Relaxed structures: AlB2N3

Hydrostatic pressure was applied to AlB2N3. The atoms and the lattice relaxed at each pressure.

AlB2N3 (I-4m2), relaxed in r2SCAN (VASP):
{"group": "I-4m2", "cell": {"a": 2.713, "c": 11.891}, "sites": [["Al", "2b", 0, 0, 0.5], ["B", "4e", 0, 0, 0.1755], ["N", "2c", 0, 0.5, 0.25], ["N", "4f", 0, 0.5, 0.6021]]}

AlB2N3 (I-4m2), relaxed in optPBE-vdW (VASP):
{"group": "I-4m2", "cell": {"a": 2.73, "c": 11.983}, "sites": [["Al", "2b", 0, 0, 0.5], ["B", "4e", 0, 0, 0.1756], ["N", "2c", 0, 0.5, 0.25], ["N", "4f", 0, 0.5, 0.6024]]}

AlB2N3 (I-4m2), at 3 GPa, relaxed in r2SCAN (VASP):
{"group": "I-4m2", "cell": {"a": 2.703, "c": 11.858}, "sites": [["Al", "2b", 0, 0, 0.5], ["B", "4e", 0, 0, 0.1755], ["N", "2c", 0, 0.5, 0.25], ["N", "4f", 0, 0.5, 0.6022]]}

AlB2N3 (I-4m2), at 3 GPa, relaxed in PBEsol (VASP):
{"group": "I-4m2", "cell": {"a": 2.698, "c": 11.88}, "sites": [["Al", "2b", 0, 0, 0.5], ["B", "4e", 0, 0, 0.1758], ["N", "2c", 0, 0.5, 0.25], ["N", "4f", 0, 0.5, 0.6032]]}

AlB2N3 (I-4m2), at 3 GPa, relaxed in optPBE-vdW (VASP):
{"group": "I-4m2", "cell": {"a": 2.72, "c": 11.946}, "sites": [["Al", "2b", 0, 0, 0.5], ["B", "4e", 0, 0, 0.1756], ["N", "2c", 0, 0.5, 0.25], ["N", "4f", 0, 0.5, 0.6025]]}

AlB2N3 (I-4m2), at 6 GPa, relaxed in r2SCAN (VASP):
{"group": "I-4m2", "cell": {"a": 2.695, "c": 11.826}, "sites": [["Al", "2b", 0, 0, 0.5], ["B", "4e", 0, 0, 0.1755], ["N", "2c", 0, 0.5, 0.25], ["N", "4f", 0, 0.5, 0.6022]]}

AlB2N3 (I-4m2), at 6 GPa, relaxed in PBEsol (VASP):
{"group": "I-4m2", "cell": {"a": 2.689, "c": 11.847}, "sites": [["Al", "2b", 0, 0, 0.5], ["B", "4e", 0, 0, 0.1758], ["N", "2c", 0, 0.5, 0.25], ["N", "4f", 0, 0.5, 0.6032]]}

AlB2N3 (I-4m2), at 6 GPa, relaxed in optPBE-vdW (VASP):
{"group": "I-4m2", "cell": {"a": 2.711, "c": 11.911}, "sites": [["Al", "2b", 0, 0, 0.5], ["B", "4e", 0, 0, 0.1756], ["N", "2c", 0, 0.5, 0.25], ["N", "4f", 0, 0.5, 0.6025]]}

AlB2N3 (I-4m2), at 12 GPa, relaxed in r2SCAN (VASP):
{"group": "I-4m2", "cell": {"a": 2.678, "c": 11.765}, "sites": [["Al", "2b", 0, 0, 0.5], ["B", "4e", 0, 0, 0.1756], ["N", "2c", 0, 0.5, 0.25], ["N", "4f", 0, 0.5, 0.6024]]}

AlB2N3 (I-4m2), at 12 GPa, relaxed in PBEsol (VASP):
{"group": "I-4m2", "cell": {"a": 2.672, "c": 11.784}, "sites": [["Al", "2b", 0, 0, 0.5], ["B", "4e", 0, 0, 0.1759], ["N", "2c", 0, 0.5, 0.25], ["N", "4f", 0, 0.5, 0.6033]]}

AlB2N3 (I-4m2), at 12 GPa, relaxed in optPBE-vdW (VASP):
{"group": "I-4m2", "cell": {"a": 2.693, "c": 11.846}, "sites": [["Al", "2b", 0, 0, 0.5], ["B", "4e", 0, 0, 0.1756], ["N", "2c", 0, 0.5, 0.25], ["N", "4f", 0, 0.5, 0.6026]]}
